Crystal record: Ru7Ir5 (P3m1)

The starting structure is that of Ru (P6_3/mmc), with 5/12 of the Ru replaced by Ir in one ordered arrangement.

Our DFT code relaxed the cell in r2SCAN, with our DFT code's soft PAW datasets, plane waves to 500 eV, Gaussian smearing of 0.1 eV. A copy was also relaxed with the machine-learned potential PET-MAD-S 1.6 and the hybrid HSE06 (our DFT code).

Computing times, on virtual CPUs of a shared AMD EPYC server
Method | k-points | One run
r2SCAN (our DFT code) | 15×15×2 | 1.9 min on 2 CPUs
mBEEF (VASP) | 15×15×2 | not given
HSE06 (our DFT code) | 14×14×2 | 68 s on 16 CPUs
PET-MAD-S 1.6 | n/a | under 1 s on 1 CPU
One run is the wall time to compute the 12-atom cell from scratch, at fixed geometry with those k-points, plus any analysis of its bands, orbitals and charges, which differs between methods.

HSE06 tends to make a metal's bands too wide and its moments too large, so a GGA is often nearer to measurement. The density of states is a broadened average over interpolated bands, and can be 20% or more from the value at the Fermi level itself.

data_Ru7Ir5
_symmetry_space_group_name_H-M 'P3m1'
_symmetry_Int_Tables_number 156
_cell_length_a 2.717
_cell_length_b 2.717
_cell_length_c 25.898
_cell_angle_alpha 90
_cell_angle_beta 90
_cell_angle_gamma 120
loop_
_atom_site_label
_atom_site_fract_x
_atom_site_fract_y
_atom_site_fract_z
Ru1 0.3333 0.6667 0.21
Ru2 0.6667 0.3333 0.2903
Ru3 0.3333 0.6667 0.5445
Ru4 0.6667 0.3333 0.6256
Ru5 0.3333 0.6667 0.7067
Ru6 0.3333 0.6667 0.8756
Ru7 0.6667 0.3333 0.9558
Ir1 0.3333 0.6667 0.0392
Ir2 0.6667 0.3333 0.1265
Ir3 0.3333 0.6667 0.3736
Ir4 0.6667 0.3333 0.4609
Ir5 0.6667 0.3333 0.7914

Property | Method and value
Formation energy (eV/atom) | r2SCAN gives −0.024, PET-MAD-S 1.6 gives −0.031, HSE06 gives −0.018
Bulk modulus (GPa) | PET-MAD-S 1.6 gives 265
Density of states within 0.4 eV of E_F (states/eV per atom) | r2SCAN gives 0.84, HSE06 gives 0.65

r2SCAN in the program VASP has no result, as it failed a test of convergence.

At 0 K, PET-MAD-S 1.6 finds no imaginary vibration at the zone centre.